Relaxed structures: Sc12GaAl3

In Sc12GaAl3, one Sc atom in 24 (site 3 of 5) was replaced by Mn or Er. All runs used one cell of 32 atoms, in which the atoms and the lattice relaxed.

Sc12GaAl3 (P4/mmm), relaxed in PBEsol:
{"group": "P4/mmm", "cell": {"a": 4.362, "c": 17.438}, "sites": [["Al", "1d", 0.5, 0.5, 0.5], ["Al", "2h", 0.5, 0.5, 0.2487], ["Ga", "1c", 0.5, 0.5, 0], ["Sc", "1a", 0, 0, 0], ["Sc", "1b", 0, 0, 0.5], ["Sc", "2g", 0, 0, 0.2484], ["Sc", "4i", 0, 0.5, 0.1231], ["Sc", "4i", 0, 0.5, 0.3744]]}

Mn substituting for Sc (site 3 of 5) in Sc12GaAl3 (P4/mmm), 1 in 24, spin-polarized, relaxed in PBEsol:
{"group": "I4mm", "cell": {"a": 6.152, "c": 34.459}, "sites": [["Al", "4b", 0, 0.5, 0.1244], ["Al", "4b", 0, 0.5, 0.2481], ["Al", "4b", 0, 0.5, 0.3756], ["Ga", "4b", 0, 0.5, 0.0017], ["Mn", "2a", 0, 0, 0.1238], ["Sc", "2a", 0, 0, 0.0007], ["Sc", "2a", 0, 0, 0.2494], ["Sc", "2a", 0, 0, 0.3754], ["Sc", "2a", 0, 0, 0.5027], ["Sc", "2a", 0, 0, 0.6243], ["Sc", "2a", 0, 0, 0.7473], ["Sc", "2a", 0, 0, 0.8761], ["Sc", "8c", 0.2425, 0.2425, 0.1832], ["Sc", "8c", 0.2428, 0.2428, 0.0656], ["Sc", "8c", 0.2488, 0.2488, 0.8119], ["Sc", "8c", 0.2489, 0.2489, 0.4394]]}

Mn substituting for Sc (site 3 of 5) in Sc12GaAl3 (P4/mmm), 1 in 24, spin-polarized, relaxed in r2SCAN (doubtful):
{"group": "I4mm", "cell": {"a": 6.241, "c": 35.172}, "sites": [["Al", "4b", 0, 0.5, 0.1244], ["Al", "4b", 0, 0.5, 0.2487], ["Al", "4b", 0, 0.5, 0.3756], ["Ga", "4b", 0, 0.5, 0.0012], ["Mn", "2a", 0, 0, 0.1237], ["Sc", "2a", 0, 0, 0.0004], ["Sc", "2a", 0, 0, 0.25], ["Sc", "2a", 0, 0, 0.3753], ["Sc", "2a", 0, 0, 0.5021], ["Sc", "2a", 0, 0, 0.6244], ["Sc", "2a", 0, 0, 0.748], ["Sc", "2a", 0, 0, 0.8762], ["Sc", "8c", 0.2454, 0.2454, 0.1848], ["Sc", "8c", 0.2461, 0.2461, 0.0639], ["Sc", "8c", 0.2488, 0.2488, 0.8122], ["Sc", "8c", 0.2489, 0.2489, 0.4391]]}
